Trigonal MgCdZn4S6 from first principles

The starting structure is that of ZnS (R3m), with 1/6 of the Zn replaced by Cd and 1/6 of the Zn replaced by Mg in one ordered arrangement.

Method
VASP relaxed the cell in LDA, with PBE PAW potentials (Mg, S, Zn, Cd), a 450 eV cutoff, Gaussian smearing of 0.02 eV. That geometry also served for r2SCAN+rVV10 (VASP). A copy was also relaxed with the machine-learned potential MACE-MPA-0.

Computing times, on virtual CPUs of a shared server
Method | k-points | One run
LDA (VASP) | 8×8×8 | 4.2 min on 2 CPUs
r2SCAN+rVV10 (VASP) | 8×8×8 | 59 min on 8 CPUs
MACE-MPA-0 | n/a | under 1 s on 1 CPU
One run is the wall time to compute the 12-atom cell from scratch, at fixed geometry with those k-points, plus any analysis of its bands, orbitals and charges, which differs between methods.

The formation energy's elemental references include the S8 molecule.

Structure
The crystal is trigonal (R3m). Its primitive cell in extended XYZ format, in Å:
12
Lattice="0.3839 -3.2918 -1.9134 -0.3839 3.2918 -1.9134 18.6902 3.292 1.9134" pbc="T T T"
Mg 3.086 1.472 -1.913
S 4.216 -0.62 -1.913
S 16.491 3.035 -1.913
S 12.848 3.723 0
S 6.967 1.925 -1.913
S 0.676 1.191 -1.913
S 10.098 1.178 0
Zn 6.495 -0.355 -1.913
Zn 9.25 2.191 -1.913
Zn 0.074 0.009 0
Zn 12.381 1.444 0
Cd 15.315 4.011 0

Stability
At 0 K, MACE-MPA-0 finds no imaginary vibration in a supercell of 48 atoms.

Properties
Property | Method and value
Band gap (eV) | LDA gives 1.61, r2SCAN+rVV10 gives 2.31
Formation energy (eV/atom) | LDA gives −0.939, MACE-MPA-0 gives −0.870
Volume per atom (Å³) | LDA gives 20.02, MACE-MPA-0 gives 21.66
Bulk modulus (GPa) | MACE-MPA-0 gives 63
Harmonic-mean electron mass (m_e) | LDA gives 0.174
Harmonic-mean hole mass (m_e) | LDA gives 0.55

In LDA the gap is direct; the valence edge is mainly S p; the conduction edge is mainly S s and Zn s.